Relaxed structures: Zr4PtZn

The outermost plane of Zr on both faces of a (100) film of Zr4PtZn was replaced by Ti, Hf or Ta. The film has 12 atoms in its cell. They relaxed, at the in-plane lattice that an earlier step gave it.

A (100) film of Zr4PtZn, about 11 Å thick ({001} on the underlying tetragonal axes), relaxed in PBEsol (VASP):
12
Lattice="3.3106 0 0 0 6.5219 0 0 0 21.8417" pbc="T T F"
Zr 0 3.585 6.445
Zr 0 0.146 6.806
Pt 1.655 2.115 7.937
Zn 1.655 4.892 8.32
Zr 0 0.165 9.796
Zr 0 3.26 9.966
Zr 1.655 5 11.875
Zr 1.655 1.573 12.046
Zn 0 3.368 13.522
Pt 0 6.145 13.904
Zr 1.655 1.592 15.036
Zr 1.655 4.675 15.397

A (100) film of Zr4PtZn, about 11 Å thick ({001} on the underlying tetragonal axes), with Ti for the outermost Zr, spin-polarized, relaxed in PBEsol (VASP):
12
Lattice="3.3106 0 0 0 6.5219 0 0 0 21.9401" pbc="T T F"
Ti 0 3.627 6.673
Zr 0 0.174 6.879
Pt 1.655 2.164 7.861
Zn 1.655 4.906 8.363
Zr 0 0.171 9.852
Zr 0 3.258 10.001
Zr 1.655 5.002 11.939
Zr 1.655 1.567 12.088
Zn 0 3.354 13.577
Pt 0 6.096 14.079
Zr 1.655 1.564 15.061
Ti 1.655 4.633 15.267

A (100) film of Zr4PtZn, about 11 Å thick ({001} on the underlying tetragonal axes), with Hf for the outermost Zr, relaxed in PBEsol (VASP):
12
Lattice="3.3106 0 0 0 6.5219 0 0 0 21.9401" pbc="T T F"
Hf 0 3.584 6.531
Zr 0 0.138 6.854
Pt 1.655 2.139 7.924
Zn 1.655 4.896 8.37
Zr 0 0.165 9.846
Zr 0 3.256 10.011
Zr 1.655 5.004 11.929
Zr 1.655 1.573 12.094
Zn 0 3.363 13.57
Pt 0 6.12 14.017
Zr 1.655 1.599 15.086
Hf 1.655 4.676 15.41

A (100) film of Zr4PtZn, about 11 Å thick ({001} on the underlying tetragonal axes), with Ta for the outermost Zr, relaxed in PBEsol (VASP):
12
Lattice="3.3106 0 0 0 6.5219 0 0 0 21.9401" pbc="T T F"
Zr 0 6.044 6.425
Ta 0 3.197 7.116
Pt 1.655 1.172 7.703
Zn 1.655 4.895 8.403
Zr 0 0.149 9.831
Zr 0 3.176 9.996
Zr 1.655 5.084 11.944
Zr 1.655 1.588 12.109
Zn 0 3.365 13.537
Pt 0 0.566 14.237
Ta 1.655 5.063 14.824
Zr 1.655 2.216 15.515
